Computed properties of Hf3Zn2Sn (P4/mmm)

This crystal was derived from Hf3Zn2In (P4/mmm) by replacing In by Sn.

The geometry is from r2SCAN (our DFT code, 500 eV cutoff) under symmetry constraints. Values from PBEsol (our DFT code) follow a separate relaxation.

Computing times, on virtual CPUs of a shared Intel Xeon server
Method | k-points | One run
r2SCAN (our DFT code) | 12×12×3 | 97 s on 1 CPU
PBEsol (our DFT code) | 12×12×3 | 41 s on 1 CPU
r2SCAN-L (VASP) | 12×12×3 | not given
LAK (VASP) | 12×12×3 | not given
HSE06 (our DFT code) | 10×10×3 | 51 s on 6 CPUs
One run is the wall time to compute the 6-atom cell from scratch, at fixed geometry with those k-points, plus any analysis of its bands, orbitals and charges, which differs between methods.

The plasma energy is the unscreened one, from the bands' slopes on the Fermi surface, which was sampled on a fine grid of its own, and not on the k-mesh. It is not the plasmon's energy, which is shifted by transitions between bands. Among metals that have been measured, Drude fits to optical data mostly come within 10% of such values for simple and noble metals. They are up to about 40% lower for transition metals and their compounds, and lower still for strongly correlated ones. The mean over directions is a root mean square, and can be far from the value in any one direction: here the values in the basal plane and along c differ by a factor of up to 1.7. Spin-orbit coupling can matter with Hf: in tests on metals with 5d elements, it lowered the plasma energy by 5% typically and 17% at most. The resistivity is only the part that phonons cause in a perfect, ordered crystal, by the Boltzmann equation with harmonic phonons and no thermal expansion. In tests, half of 74 compounds measured 1.1 to 2 times r2SCAN's value, or 1.2 to 2.1 times PBEsol's, in part from their defects. A quarter measured more, carbides often several times as much, and a few about a third less than was computed. Spin-orbit coupling is left out, and can matter with Hf: in tests with Ta, W, Re, Ir and Pt, leaving it out put the resistivity 4 to 36% low. The mean over directions is the inverse of the mean conductivity, and is near a polycrystal's value.

The crystal is tetragonal (P4/mmm). Its primitive cell in fractional coordinates:
a, b, c = 3.077, 3.077, 12.058 Å; α, β, γ = 90°, 90°, 90°
Zn 0.5 0.5 0.156
Zn 0.5 0.5 0.844
Sn 0.5 0.5 0.5
Hf 0 0 0
Hf 0 0 0.3086
Hf 0 0 0.6914

Property | r2SCAN | PBEsol
Formation energy (eV/atom) | −0.185 | −0.212
Volume per atom (Å³) | 19.02 | 18.59
Resistivity from phonons at 300 K (mean over directions), in μΩ cm | 42.2 | 40.6
Drude plasma energy (mean over directions), in eV | 4.07 | 4.12

It has no band gap in r2SCAN, and the states at the Fermi level are mainly Hf d. It has none in HSE06 either.

At 0 K, r2SCAN finds no imaginary vibration in a supercell of 192 atoms.